Relaxed structures: WMoN2

Biaxial strain was applied to WMoN2 in the (10-10) plane. Positive strain is tensile. The atoms and the rest of the lattice relaxed, so that the only stress is the imposed one.

WMoN2 (P-3m1), +0.8% biaxial strain in the (10-10) plane, relaxed in PBE (VASP):
{"group": "C2/m", "cell": {"a": 4.921, "b": 2.88, "c": 5.798, "beta": 90.05}, "sites": [["Mo", "2c", 0, 0, 0.5], ["N", "4i", 0.165, 0.5, 0.2485], ["W", "2a", 0, 0, 0]]}

WMoN2 (P-3m1), +1.6% biaxial strain in the (10-10) plane, relaxed in PBE (VASP):
{"group": "C2/m", "cell": {"a": 4.896, "b": 2.903, "c": 5.844, "beta": 90.09}, "sites": [["Mo", "2c", 0, 0, 0.5], ["N", "4i", 0.1634, 0.5, 0.2483], ["W", "2a", 0, 0, 0]]}

WMoN2 (P-3m1), +2.4% biaxial strain in the (10-10) plane, relaxed in PBE (VASP):
{"group": "C2/m", "cell": {"a": 4.871, "b": 2.925, "c": 5.89, "beta": 90.14}, "sites": [["Mo", "2c", 0, 0, 0.5], ["N", "4i", 0.1618, 0.5, 0.2481], ["W", "2a", 0, 0, 0]]}

WMoN2 (P-3m1), +2.4% biaxial strain in the (10-10) plane, other dimensions held, relaxed in PBE (VASP):
{"group": "C2/m", "cell": {"a": 4.948, "b": 2.925, "c": 5.89, "beta": 90.0}, "sites": [["Mo", "2c", 0, 0, 0.5], ["N", "4i", 0.1639, 0.5, 0.7522], ["W", "2a", 0, 0, 0]]}
